Relaxed structures: SiGeO4

In SiGeO4, every Si atom was replaced by C, Ti or Sn. Each began in the structure of SiGeO4, and the atoms and the lattice relaxed within its symmetry.

SiGeO4 (F-43m), unstable to distortion according to a learned potential, relaxed in LAK (VASP):
{"group": "F-43m", "cell": {"a": 7.704}, "sites": [["Ge", "4c", 0.25, 0.25, 0.25], ["O", "16e", 0.1201, 0.1201, 0.3799], ["Si", "4b", 0, 0, 0.5]]}

GeCO4 (F-43m), unstable to distortion according to a learned potential, relaxed in r2SCAN (VASP):
{"group": "F-43m", "cell": {"a": 7.098}, "sites": [["C", "4b", 0, 0, 0.5], ["Ge", "4c", 0.25, 0.25, 0.25], ["O", "16e", 0.1114, 0.1114, 0.3886]]}

GeCO4 (F-43m), unstable to distortion according to a learned potential, relaxed in PBEsol (VASP):
{"group": "F-43m", "cell": {"a": 7.108}, "sites": [["C", "4b", 0, 0, 0.5], ["Ge", "4d", 0.25, 0.25, 0.75], ["O", "16e", 0.1114, 0.1114, 0.6114]]}

GeCO4 (F-43m), unstable to distortion according to a learned potential, relaxed in LAK (VASP):
{"group": "F-43m", "cell": {"a": 7.148}, "sites": [["C", "4b", 0, 0, 0.5], ["Ge", "4d", 0.25, 0.25, 0.75], ["O", "16e", 0.1108, 0.1108, 0.6108]]}

TiGeO4 (F-43m), relaxed in r2SCAN (VASP):
{"group": "F-43m", "cell": {"a": 8.162}, "sites": [["Ge", "4c", 0.25, 0.25, 0.25], ["O", "16e", 0.1273, 0.1273, 0.3727], ["Ti", "4b", 0, 0, 0.5]]}

TiGeO4 (F-43m), relaxed in LAK (VASP):
{"group": "F-43m", "cell": {"a": 8.241}, "sites": [["Ge", "4c", 0.25, 0.25, 0.25], ["O", "16e", 0.127, 0.127, 0.373], ["Ti", "4b", 0, 0, 0.5]]}

SnGeO4 (F-43m), unstable to distortion according to a learned potential, relaxed in r2SCAN (VASP):
{"group": "F-43m", "cell": {"a": 8.384}, "sites": [["Ge", "4d", 0.25, 0.25, 0.75], ["O", "16e", 0.1314, 0.1314, 0.6314], ["Sn", "4b", 0, 0, 0.5]]}

SnGeO4 (F-43m), unstable to distortion according to a learned potential, relaxed in LAK (VASP):
{"group": "F-43m", "cell": {"a": 8.419}, "sites": [["Ge", "4c", 0.25, 0.25, 0.25], ["O", "16e", 0.1304, 0.1304, 0.3696], ["Sn", "4b", 0, 0, 0.5]]}

TiGeO4 (F-43m), held on the lattice of SiGeO4, relaxed in r2SCAN (VASP):
{"group": "F-43m", "cell": {"a": 7.664}, "sites": [["Ge", "4d", 0.25, 0.25, 0.75], ["O", "16e", 0.1272, 0.1272, 0.6272], ["Ti", "4b", 0, 0, 0.5]]}

TiGeO4 (F-43m), held on the lattice of SiGeO4, relaxed in PBEsol (VASP):
{"group": "F-43m", "cell": {"a": 7.684}, "sites": [["Ge", "4d", 0.25, 0.25, 0.75], ["O", "16e", 0.127, 0.127, 0.627], ["Ti", "4b", 0, 0, 0.5]]}

TiGeO4 (F-43m), held on the lattice of SiGeO4, relaxed in LAK (VASP):
{"group": "F-43m", "cell": {"a": 7.704}, "sites": [["Ge", "4c", 0.25, 0.25, 0.25], ["O", "16e", 0.1267, 0.1267, 0.3733], ["Ti", "4b", 0, 0, 0.5]]}
